Relaxed structures: SrCo2As2

In SrCo2As2, every Sr atom was replaced by Ba or La. Each began in the structure of SrCo2As2, and the atoms and the lattice relaxed within its symmetry.

SrCo2As2 (I4/mmm), spin-polarized, relaxed in PBE (CP2K):
{"group": "I4/mmm", "cell": {"a": 4.009, "c": 11.59}, "sites": [["As", "4e", 0, 0, 0.3546], ["Co", "4d", 0, 0.5, 0.25], ["Sr", "2a", 0, 0, 0]]}

BaCo2As2 (I4/mmm), spin-polarized, relaxed in PBEsol (GPAW):
{"group": "I4/mmm", "cell": {"a": 3.886, "c": 12.581}, "sites": [["As", "4e", 0, 0, 0.3486], ["Ba", "2a", 0, 0, 0], ["Co", "4d", 0, 0.5, 0.25]]}

BaCo2As2 (I4/mmm), spin-polarized, relaxed in PBE (CP2K):
{"group": "I4/mmm", "cell": {"a": 4.014, "c": 12.615}, "sites": [["As", "4e", 0, 0, 0.3461], ["Ba", "2a", 0, 0, 0], ["Co", "4d", 0, 0.5, 0.25]]}

LaCo2As2 (I4/mmm), spin-polarized, relaxed in PBEsol (GPAW):
{"group": "I4/mmm", "cell": {"a": 4.028, "c": 10.288}, "sites": [["As", "4e", 0, 0, 0.3626], ["Co", "4d", 0, 0.5, 0.25], ["La", "2a", 0, 0, 0]]}

BaCo2As2 (I4/mmm), held on the lattice of SrCo2As2, spin-polarized, relaxed in PBEsol (GPAW):
{"group": "I4/mmm", "cell": {"a": 3.912, "c": 11.467}, "sites": [["As", "4e", 0, 0, 0.3525], ["Ba", "2a", 0, 0, 0], ["Co", "4d", 0, 0.5, 0.25]]}
